Crystal record: Lu2TaNbO8 (I-4)

This crystal was derived from LuVO4 (C2/c) by replacing V by Nb, then replacing 50% of the Nb by Ta in an ordered pattern.

How was it computed?
Our DFT code relaxed the cell in r2SCAN, with our DFT code's soft PAW datasets, plane waves to 500 eV, Gaussian smearing of 0.02 eV. That geometry also served for the hybrid HSE06 (our DFT code). A copy was also relaxed with PBEsol (our DFT code).

Computing times, on virtual CPUs of a shared AMD EPYC server
Method | k-points | One run
r2SCAN (our DFT code) | 7×7×7 | 97 s on 1 CPU
PBEsol (our DFT code) | 7×7×7 | 63 s on 1 CPU
HLE17 (VASP) | 7×7×7 | not given
r2SCAN (our DFT code, second run) | 7×7×7 | 75 s on 1 CPU
HSE06 (our DFT code) | 4×4×4 | 57 s on 2 CPUs
DD-RSH-CAM (our DFT code) | 4×4×4 | 86 s on 2 CPUs
HSE06+BSE (VASP) | 6×6×6 | not given
One run is the wall time to compute the 12-atom cell from scratch, at fixed geometry with those k-points, plus any analysis of its bands, orbitals and charges, which differs between methods. One run of DD-RSH-CAM (our DFT code) leaves out the run for its permittivity. The time of a method with +BSE in its name includes its semilocal bands and screening, but not the run whose gap it borrows.

A machine-learned potential finds that this structure, once disturbed, distorts and gains at least 7 meV per atom.

Where are the atoms?
data_Lu2TaNbO8
_symmetry_space_group_name_H-M 'I-4'
_symmetry_Int_Tables_number 82
_cell_length_a 5.134
_cell_length_b 5.134
_cell_length_c 10.806
_cell_angle_alpha 90
_cell_angle_beta 90
_cell_angle_gamma 90
loop_
_atom_site_label
_atom_site_fract_x
_atom_site_fract_y
_atom_site_fract_z
O1 0.251 0.1841 0.409
O2 0.1834 0.2478 0.159
Ta1 0 0.5 0.25
Nb1 0 0 0.5
Lu1 0.5 0 0.25
Lu2 0 0 0

What does the calculation predict?
Property | r2SCAN | HSE06 | PBEsol
Band gap (eV) | 4.30 | 5.44 | 3.81
Formation energy (eV/atom) | −3.472 | n/a | −3.238
Volume per atom (Å³) | 11.87 | n/a | 11.70
Mean static permittivity | 21.1 | n/a | 24.4
Harmonic-mean electron mass (m_e) | 2.909 | n/a | 2.921

In r2SCAN the gap is indirect; the valence edge is mainly O p; the conduction edge is mainly Nb d. HLE17 in the program VASP disagrees on the harmonic-mean electron mass, giving 4.304 m_e.

What is known of its stability?
At 0 K, r2SCAN finds no imaginary vibration at the zone centre, though PBEsol finds it unstable against strain.